Relaxed structures: Hf3SnO8

A uniaxial stress strained Hf3SnO8 along [100]. Positive strain is tensile. Indices refer to the conventional cell of the ordered crystal (Pmm2). On the tetragonal axes of the simpler crystal in which Sn and Hf aren't told apart, [100] is of the type <100>. The atoms and the rest of the lattice relaxed, so that the only stress is the imposed one.

Hf3SnO8 (Pmm2), -2% uniaxial strain along [100], relaxed in PBE (VASP):
{"group": "Pmm2", "cell": {"a": 3.5, "b": 7.34, "c": 5.326}, "sites": [["Hf", "1a", 0, 0, 0.9953], ["Hf", "2h", 0.5, 0.2457, 0.4959], ["O", "1c", 0.5, 0, 0.3032], ["O", "1c", 0.5, 0, 0.8033], ["O", "1d", 0.5, 0.5, 0.3256], ["O", "1d", 0.5, 0.5, 0.8147], ["O", "2g", 0, 0.2397, 0.6859], ["O", "2g", 0, 0.2491, 0.1876], ["Sn", "1b", 0, 0.5, 0.0192]]}

Hf3SnO8 (Pmm2), -1% uniaxial strain along [100], relaxed in PBE (VASP):
{"group": "Pmm2", "cell": {"a": 3.536, "b": 7.289, "c": 5.318}, "sites": [["Hf", "1a", 0, 0, 0.9937], ["Hf", "2h", 0.5, 0.2459, 0.4974], ["O", "1c", 0.5, 0, 0.3029], ["O", "1c", 0.5, 0, 0.8041], ["O", "1d", 0.5, 0.5, 0.3257], ["O", "1d", 0.5, 0.5, 0.8148], ["O", "2g", 0, 0.2399, 0.6857], ["O", "2g", 0, 0.2493, 0.1882], ["Sn", "1b", 0, 0.5, 0.0162]]}

Hf3SnO8 (Pmm2), +1% uniaxial strain along [100], relaxed in PBE (VASP):
{"group": "Pmm2", "cell": {"a": 3.608, "b": 7.189, "c": 5.309}, "sites": [["Hf", "1a", 0, 0, 0.9911], ["Hf", "2h", 0.5, 0.2466, 0.5003], ["O", "1c", 0.5, 0, 0.3032], ["O", "1c", 0.5, 0, 0.8062], ["O", "1d", 0.5, 0.5, 0.326], ["O", "1d", 0.5, 0.5, 0.8152], ["O", "2g", 0, 0.2409, 0.6853], ["O", "2g", 0, 0.2498, 0.189], ["Sn", "1b", 0, 0.5, 0.0092]]}

Hf3SnO8 (Pmm2), +2% uniaxial strain along [100], relaxed in PBE (VASP):
{"group": "Pmm2", "cell": {"a": 3.643, "b": 7.141, "c": 5.308}, "sites": [["Hf", "1a", 0, 0, 0.99], ["Hf", "2h", 0.5, 0.247, 0.5018], ["O", "1c", 0.5, 0, 0.3036], ["O", "1c", 0.5, 0, 0.8074], ["O", "1d", 0.5, 0.5, 0.3263], ["O", "1d", 0.5, 0.5, 0.8156], ["O", "2g", 0, 0.2416, 0.685], ["O", "2g", 0, 0.2502, 0.1891], ["Sn", "1b", 0, 0.5, 0.0052]]}

Hf3SnO8 (Pmm2), +2% uniaxial strain along [100], other dimensions held, relaxed in PBE (VASP):
{"group": "Pmm2", "cell": {"a": 3.643, "b": 7.239, "c": 5.313}, "sites": [["Hf", "1a", 0, 0, 0.9896], ["Hf", "2h", 0.5, 0.2462, 0.5007], ["O", "1c", 0.5, 0, 0.3049], ["O", "1c", 0.5, 0, 0.8079], ["O", "1d", 0.5, 0.5, 0.3288], ["O", "1d", 0.5, 0.5, 0.8172], ["O", "2g", 0, 0.2392, 0.6829], ["O", "2g", 0, 0.2496, 0.187], ["Sn", "1b", 0, 0.5, 0.0103]]}
